Relaxed structures: Ru3PtAl4

In Ru3PtAl4, one Al atom in 16 (next to 6 Al and 8 Ru) was replaced by Si, Zn or Cd. All runs used one cell of 32 atoms, in which the atoms and the lattice relaxed.

Si substituting for Al (next to 6 Al and 8 Ru) in Ru3PtAl4 (Pmmm), 1 in 16, relaxed in r2SCAN:
{"group": "Fmmm", "cell": {"a": 8.377, "b": 12.13, "c": 16.815}, "sites": [["Al", "4b", 0, 0, 0.5], ["Al", "8c", 0, 0.25, 0.25], ["Al", "8h", 0, 0.2462, 0.5], ["Al", "8i", 0, 0, 0.2494], ["Al", "16j", 0.25, 0.25, 0.1197], ["Al", "16n", 0.2479, 0, 0.3782], ["Pt", "16k", 0.25, 0.1257, 0.25], ["Ru", "16m", 0, 0.1232, 0.1258], ["Ru", "16m", 0, 0.1253, 0.3724], ["Ru", "16o", 0.244, 0.1226, 0], ["Si", "4a", 0, 0, 0]]}

Si substituting for Al (next to 6 Al and 8 Ru) in Ru3PtAl4 (Pmmm), 1 in 16, relaxed in PBEsol:
{"group": "Fmmm", "cell": {"a": 8.367, "b": 12.097, "c": 16.783}, "sites": [["Al", "4b", 0, 0, 0.5], ["Al", "8c", 0, 0.25, 0.25], ["Al", "8h", 0, 0.2461, 0.5], ["Al", "8i", 0, 0, 0.2494], ["Al", "16j", 0.25, 0.25, 0.1198], ["Al", "16n", 0.2478, 0, 0.3779], ["Pt", "16k", 0.25, 0.1257, 0.25], ["Ru", "16m", 0, 0.1232, 0.1256], ["Ru", "16m", 0, 0.1254, 0.3725], ["Ru", "16o", 0.244, 0.1224, 0], ["Si", "4a", 0, 0, 0]]}

Si substituting for Al (next to 6 Al and 8 Ru) in Ru3PtAl4 (Pmmm), 1 in 16, relaxed in HSE06:
{"group": "Fmmm", "cell": {"a": 8.345, "b": 12.096, "c": 16.768}, "sites": [["Al", "4b", 0, 0, 0.5], ["Al", "8c", 0, 0.25, 0.25], ["Al", "8h", 0, 0.2464, 0.5], ["Al", "8i", 0, 0, 0.2495], ["Al", "16j", 0.25, 0.25, 0.1191], ["Al", "16n", 0.248, 0, 0.379], ["Pt", "16k", 0.25, 0.1255, 0.25], ["Ru", "16m", 0, 0.1233, 0.1262], ["Ru", "16m", 0, 0.1253, 0.3721], ["Ru", "16o", 0.2441, 0.1227, 0], ["Si", "4a", 0, 0, 0]]}

Zn substituting for Al (next to 6 Al and 8 Ru) in Ru3PtAl4 (Pmmm), 1 in 16, relaxed in r2SCAN:
{"group": "Fmmm", "cell": {"a": 8.403, "b": 12.159, "c": 16.838}, "sites": [["Al", "4b", 0, 0, 0.5], ["Al", "8c", 0, 0.25, 0.25], ["Al", "8h", 0, 0.2483, 0.5], ["Al", "8i", 0, 0, 0.2498], ["Al", "16j", 0.25, 0.25, 0.1206], ["Al", "16n", 0.2498, 0, 0.3795], ["Pt", "16k", 0.25, 0.1249, 0.25], ["Ru", "16m", 0, 0.1249, 0.3721], ["Ru", "16m", 0, 0.1257, 0.1277], ["Ru", "16o", 0.2489, 0.1253, 0], ["Zn", "4a", 0, 0, 0]]}

Zn substituting for Al (next to 6 Al and 8 Ru) in Ru3PtAl4 (Pmmm), 1 in 16, relaxed in PBEsol:
{"group": "Fmmm", "cell": {"a": 8.391, "b": 12.12, "c": 16.806}, "sites": [["Al", "4b", 0, 0, 0.5], ["Al", "8c", 0, 0.25, 0.25], ["Al", "8h", 0, 0.2487, 0.5], ["Al", "8i", 0, 0, 0.2498], ["Al", "16j", 0.25, 0.25, 0.1208], ["Al", "16n", 0.2499, 0, 0.1205], ["Pt", "16k", 0.25, 0.1249, 0.25], ["Ru", "16m", 0, 0.1249, 0.3723], ["Ru", "16m", 0, 0.1257, 0.1274], ["Ru", "16o", 0.2489, 0.1253, 0], ["Zn", "4a", 0, 0, 0]]}

Zn substituting for Al (next to 6 Al and 8 Ru) in Ru3PtAl4 (Pmmm), 1 in 16, relaxed in HSE06:
{"group": "Fmmm", "cell": {"a": 8.366, "b": 12.146, "c": 16.8}, "sites": [["Al", "4b", 0, 0, 0.5], ["Al", "8c", 0, 0.25, 0.25], ["Al", "8h", 0, 0.2485, 0.5], ["Al", "8i", 0, 0, 0.2498], ["Al", "16j", 0.25, 0.25, 0.1198], ["Al", "16n", 0.2497, 0, 0.3806], ["Pt", "16k", 0.25, 0.1248, 0.25], ["Ru", "16m", 0, 0.1247, 0.3713], ["Ru", "16m", 0, 0.126, 0.1285], ["Ru", "16o", 0.2498, 0.1256, 0], ["Zn", "4a", 0, 0, 0]]}

Cd substituting for Al (next to 6 Al and 8 Ru) in Ru3PtAl4 (Pmmm), 1 in 16, relaxed in r2SCAN:
{"group": "Fmmm", "cell": {"a": 8.441, "b": 12.226, "c": 16.901}, "sites": [["Al", "4b", 0, 0, 0.5], ["Al", "8c", 0, 0.25, 0.25], ["Al", "8h", 0, 0.2498, 0.5], ["Al", "8i", 0, 0, 0.2506], ["Al", "16j", 0.25, 0.25, 0.1212], ["Al", "16n", 0.2478, 0, 0.379], ["Cd", "4a", 0, 0, 0], ["Pt", "16k", 0.25, 0.1247, 0.25], ["Ru", "16m", 0, 0.1251, 0.3718], ["Ru", "16m", 0, 0.1273, 0.1301], ["Ru", "16o", 0.2459, 0.1272, 0.5]]}

Cd substituting for Al (next to 6 Al and 8 Ru) in Ru3PtAl4 (Pmmm), 1 in 16, relaxed in PBEsol:
{"group": "Fmmm", "cell": {"a": 8.426, "b": 12.186, "c": 16.869}, "sites": [["Al", "4b", 0, 0, 0.5], ["Al", "8c", 0, 0.25, 0.25], ["Al", "8h", 0, 0.2495, 0], ["Al", "8i", 0, 0, 0.2507], ["Al", "16j", 0.25, 0.25, 0.1215], ["Al", "16n", 0.2485, 0, 0.3791], ["Cd", "4a", 0, 0, 0], ["Pt", "16k", 0.25, 0.1246, 0.25], ["Ru", "16m", 0, 0.1251, 0.3721], ["Ru", "16m", 0, 0.1272, 0.13], ["Ru", "16o", 0.2458, 0.1273, 0.5]]}

Cd substituting for Al (next to 6 Al and 8 Ru) in Ru3PtAl4 (Pmmm), 1 in 16, relaxed in HSE06:
{"group": "Fmmm", "cell": {"a": 8.407, "b": 12.2, "c": 16.861}, "sites": [["Al", "4b", 0, 0, 0.5], ["Al", "8c", 0, 0.25, 0.25], ["Al", "8h", 0, 0.2493, 0.5], ["Al", "8i", 0, 0, 0.2505], ["Al", "16j", 0.25, 0.25, 0.1204], ["Al", "16n", 0.2473, 0, 0.3799], ["Cd", "4a", 0, 0, 0], ["Pt", "16k", 0.25, 0.1247, 0.25], ["Ru", "16m", 0, 0.125, 0.371], ["Ru", "16m", 0, 0.1273, 0.1305], ["Ru", "16o", 0.2453, 0.1274, 0.5]]}
